Relaxed structures: In2N

Superlattices of In2N and Y2N were built with (0001) interfaces. Each has n planes of In and then n of Y, and n was varied. Each stands free: its atoms and lattice relaxed, so the two kinds of layer share one in-plane lattice. The two pure crystals are given unstrained, in the same structure.

YInN (P3m1), 2 + 2 superlattice, relaxed in PBEsol (VASP):
{"group": "P3m1", "cell": {"a": 3.416, "c": 10.615}, "sites": [["In", "1a", 0, 0, 0.4847], ["In", "1c", "2/3", "1/3", 0.7386], ["N", "1b", "1/3", "2/3", 0.6095], ["N", "1c", "2/3", "1/3", 0.1146], ["Y", "1a", 0, 0, 0.9918], ["Y", "1b", "1/3", "2/3", 0.2392]]}

YInN (P3m1), 4 + 4 superlattice, relaxed in r2SCAN (VASP):
{"group": "P3m1", "cell": {"a": 3.459, "c": 21.777}, "sites": [["In", "1a", 0, 0, 0.0014], ["In", "1a", 0, 0, 0.2368], ["In", "1b", "1/3", "2/3", 0.1238], ["In", "1c", "2/3", "1/3", 0.3609], ["N", "1b", "1/3", "2/3", 0.295], ["N", "1b", "1/3", "2/3", 0.819], ["N", "1c", "2/3", "1/3", 0.0629], ["N", "1c", "2/3", "1/3", 0.5454], ["Y", "1a", 0, 0, 0.4856], ["Y", "1a", 0, 0, 0.7583], ["Y", "1b", "1/3", "2/3", 0.6083], ["Y", "1c", "2/3", "1/3", 0.881]]}

YInN (P3m1), 4 + 4 superlattice, relaxed in PBEsol (VASP):
{"group": "P3m1", "cell": {"a": 3.423, "c": 21.64}, "sites": [["In", "1a", 0, 0, 0.0007], ["In", "1a", 0, 0, 0.2369], ["In", "1b", "1/3", "2/3", 0.1239], ["In", "1c", "2/3", "1/3", 0.3617], ["N", "1b", "1/3", "2/3", 0.2957], ["N", "1b", "1/3", "2/3", 0.819], ["N", "1c", "2/3", "1/3", 0.0631], ["N", "1c", "2/3", "1/3", 0.5455], ["Y", "1a", 0, 0, 0.4857], ["Y", "1a", 0, 0, 0.7582], ["Y", "1b", "1/3", "2/3", 0.6078], ["Y", "1c", "2/3", "1/3", 0.8802]]}
